Computed properties of SrCa3Ag6Ge2 (R3m)

SrCa3Ag6Ge2 was built from Ca2Mg3Ga (R-3m) by replacing 25% of the Ca by Sr in an ordered pattern, then replacing Mg by Ag, then replacing Ga by Ge.

The geometry is from r2SCAN (500 eV cutoff) under symmetry constraints. Values from the hybrid HSE06, PBEsol and the machine-learned potential PET-MAD-S 1.6 follow a separate relaxation.

Computing times, on virtual CPUs of a shared AMD EPYC server
Method | k-points | One run
r2SCAN | 6×6×6 | 2.4 min on 1 CPU
PBEsol | 6×6×6 | 74 s on 1 CPU
r2SCAN+SOC | 6×6×6 | 1.7 min on 4 CPUs
HSE06 | 6×6×6 | 82 s on 12 CPUs
PET-MAD-S 1.6 | n/a | under 1 s on 1 CPU
One run is the wall time to compute the 12-atom cell from scratch, at fixed geometry with those k-points, plus any analysis of its bands, orbitals and charges, which differs between methods.

HSE06 tends to make a metal's bands too wide and its moments too large, so a GGA is often nearer to measurement. The density of states is a broadened average over interpolated bands, and can be 20% or more from the value at the Fermi level itself.

The crystal is trigonal (R3m). Its primitive cell in extended XYZ format, in Å:
12
Lattice="-5.6072 0 0 -2.8036 -4.856 0 2.8036 -1.6187 9.9628" pbc="T T T"
Ag -5.607 -1.622 2.423
Ag 0 -4.858 7.594
Ag -7.006 -4.045 2.423
Ag 1.404 -2.427 7.594
Ag -4.208 -4.045 2.423
Ag -1.404 -2.427 7.594
Sr -2.804 -4.856 5.651
Ca -2.804 -1.619 0.587
Ca -2.804 -4.856 9.37
Ca -2.804 -1.619 4.268
Ge -2.804 -4.856 0.291
Ge -5.607 -3.237 4.578

At 0 K, r2SCAN finds no imaginary vibration at the zone centre.

Property | r2SCAN | HSE06 | PBEsol | PET-MAD-S 1.6
Formation energy (eV/atom) | −0.291 | −0.269 | −0.318 | −0.304
Volume per atom (Å³) | 22.61 | 23.26 | 21.20 | 21.98
Bulk modulus (GPa) | n/a | n/a | 63 | 60
Density of states within 0.4 eV of E_F (states/eV per atom) | 0.42 | 0.32 | 0.52 | n/a
Highest phonon at Γ (cm⁻¹) | 221 | n/a | 196 | 188

It has no band gap in r2SCAN. It has none in HSE06 either.